Relaxed structures: LuAuGe

A uniaxial stress strained LuAuGe along [11-20]. Positive strain is tensile. The atoms and the rest of the lattice relaxed, so that the only stress is the imposed one.

LuAuGe (P63mc), relaxed in PBE (GPAW):
{"group": "P6_3mc", "cell": {"a": 4.448, "c": 7.17}, "sites": [["Au", "2b", "1/3", "2/3", 0.6969], ["Ge", "2b", "1/3", "2/3", 0.2902], ["Lu", "2a", 0, 0, 0.4956]]}

LuAuGe (P63mc), relaxed in PBEsol+D3(BJ) (VASP):
{"group": "P6_3mc", "cell": {"a": 4.342, "c": 6.892}, "sites": [["Au", "2b", "1/3", "2/3", 0.6998], ["Ge", "2b", "1/3", "2/3", 0.288], ["Lu", "2a", 0, 0, 0.4949]]}

LuAuGe (P63mc), relaxed in MS2 (GPAW):
{"group": "P6_3mc", "cell": {"a": 4.378, "c": 6.998}, "sites": [["Au", "2b", "1/3", "2/3", 0.698], ["Ge", "2b", "1/3", "2/3", 0.2893], ["Lu", "2a", 0, 0, 0.4955]]}

LuAuGe (P63mc), -0.75% uniaxial strain along [11-20], relaxed in PBE (GPAW):
{"group": "Cmc2_1", "cell": {"a": 4.415, "b": 7.737, "c": 7.181}, "sites": [["Au", "4a", 0, 0.334, 0.8029], ["Ge", "4a", 0, 0.3341, 0.2098], ["Lu", "4a", 0, 0.0022, 0.0046]]}

LuAuGe (P63mc), -0.75% uniaxial strain along [11-20], relaxed in AM05 (SIESTA):
{"group": "Cmc2_1", "cell": {"a": 4.364, "b": 7.645, "c": 7.024}, "sites": [["Au", "4a", 0, 0.3339, 0.8012], ["Ge", "4a", 0, 0.334, 0.2107], ["Lu", "4a", 0, 0.0018, 0.0054]]}

LuAuGe (P63mc), +0.75% uniaxial strain along [11-20], relaxed in PBE (GPAW):
{"group": "Cmc2_1", "cell": {"a": 4.481, "b": 7.672, "c": 7.161}, "sites": [["Au", "4a", 0, 0.3327, 0.3033], ["Ge", "4a", 0, 0.3326, 0.7098], ["Lu", "4a", 0, 0.0021, 0.0042]]}

LuAuGe (P63mc), +0.75% uniaxial strain along [11-20], relaxed in AM05 (SIESTA):
{"group": "Cmc2_1", "cell": {"a": 4.429, "b": 7.585, "c": 7.005}, "sites": [["Au", "4a", 0, 0.3327, 0.3013], ["Ge", "4a", 0, 0.3327, 0.711], ["Lu", "4a", 0, 0.0018, 0.005]]}

LuAuGe (P63mc), +1.5% uniaxial strain along [11-20], relaxed in PBE (GPAW):
{"group": "Cmc2_1", "cell": {"a": 4.515, "b": 7.641, "c": 7.153}, "sites": [["Au", "4a", 0, 0.3322, 0.3035], ["Ge", "4a", 0, 0.3319, 0.7098], ["Lu", "4a", 0, 0.0041, 0.004]]}

LuAuGe (P63mc), +1.5% uniaxial strain along [11-20], relaxed in PBEsol+D3(BJ) (VASP):
{"group": "Cmc2_1", "cell": {"a": 4.407, "b": 7.461, "c": 6.874}, "sites": [["Au", "4a", 0, 0.3322, 0.3006], ["Ge", "4a", 0, 0.332, 0.7119], ["Lu", "4a", 0, 0.0039, 0.0048]]}

LuAuGe (P63mc), +1.5% uniaxial strain along [11-20], relaxed in MS2 (GPAW):
{"group": "Cmc2_1", "cell": {"a": 4.443, "b": 7.526, "c": 6.978}, "sites": [["Au", "4a", 0, 0.3324, 0.3024], ["Ge", "4a", 0, 0.3321, 0.7107], ["Lu", "4a", 0, 0.0037, 0.0042]]}

LuAuGe (P63mc), +1.5% uniaxial strain along [11-20], relaxed in AM05 (SIESTA):
{"group": "Cmc2_1", "cell": {"a": 4.462, "b": 7.555, "c": 6.997}, "sites": [["Au", "4a", 0, 0.3322, 0.3014], ["Ge", "4a", 0, 0.332, 0.711], ["Lu", "4a", 0, 0.0037, 0.0048]]}

LuAuGe (P63mc), +1.5% uniaxial strain along [11-20], other dimensions held, relaxed in PBE (GPAW):
{"group": "Cmc2_1", "cell": {"a": 4.515, "b": 7.704, "c": 7.17}, "sites": [["Au", "4a", 0, 0.3326, 0.3042], ["Ge", "4a", 0, 0.3324, 0.7096], ["Lu", "4a", 0, 0.0027, 0.0035]]}

LuAuGe (P63mc), +1.5% uniaxial strain along [11-20], other dimensions held, relaxed in AM05 (SIESTA):
{"group": "Cmc2_1", "cell": {"a": 4.462, "b": 7.615, "c": 7.015}, "sites": [["Au", "4a", 0, 0.3326, 0.3019], ["Ge", "4a", 0, 0.3327, 0.7107], ["Lu", "4a", 0, 0.0023, 0.0047]]}
